Crystal record: CsAg2P (I41/amd)

CsAg2P was derived from CsAu2P (I41/amd) by replacing Au by Ag.

How was it computed?
The geometry is from r2SCAN (VASP, 500 eV cutoff) under symmetry constraints. Single-point runs followed with the hybrid HSE06 (VASP). Values from PBEsol (VASP) and the machine-learned potential MACE-MPA-0 follow a separate relaxation.

Computing times, on virtual CPUs of a shared Intel Xeon server
Method | k-points | One run
r2SCAN (VASP) | 7×7×7 | 2.9 min on 16 CPUs
PBEsol (VASP) | 7×7×7 | 4.5 min on 2 CPUs
ωB97X (VASP) | 3×3×3 | 9.4 min on 12 CPUs
HSE06 (VASP) | 6×6×6 | 28 min on 16 CPUs
MACE-MPA-0 | n/a | under 1 s on 1 CPU
One run is the wall time to compute the 8-atom cell from scratch, at fixed geometry with those k-points, plus any analysis of its bands, orbitals and charges, which differs between methods. HSE06 (VASP) takes its exact exchange from every second k-point along each axis. Semilocal runs correct the energies, forces and stresses of ωB97X (VASP) for a coarse k-mesh, and a single run's time leaves them out.

A machine-learned potential finds that this structure, once disturbed, distorts and gains at least 46 meV per atom. The formation energy's elemental references include orthorhombic P.

Where are the atoms?
The crystal is tetragonal (I41/amd). Its primitive cell in POSCAR format:
CsAg2P
1.0
-4.244 4.244 4.0734
4.244 -4.244 4.0734
4.244 4.244 -4.0734
P Cs Ag
2 2 4
Direct
0 0 0
0.75 0.25 0.5
0.25 0.75 0.5
0.5 0.5 0
0.875 0.125 0.75
0.875 0.625 0.75
0.375 0.125 0.25
0.875 0.125 0.25

What is known of its stability?
At 0 K, MACE-MPA-0 finds almost no stiffness against one strain.

What does the calculation predict?
Method | Band gap (eV) | Formation energy (eV/atom) | Volume per atom (Å³)
r2SCAN | 1.27 | −0.192 | 36.68
HSE06 | 1.74 | n/a | n/a
PBEsol | 1.02 | −0.108 | 35.63
MACE-MPA-0 | n/a | −0.158 | 38.44

In r2SCAN the gap is indirect; the valence edge is mainly P p and Ag d; the conduction edge is mainly Ag p and Cs d. ωB97X typically makes a semiconductor's gap 4.2 eV too wide. The hybrid ωB97X in the program VASP disagrees on the band gap, giving 5.33 eV.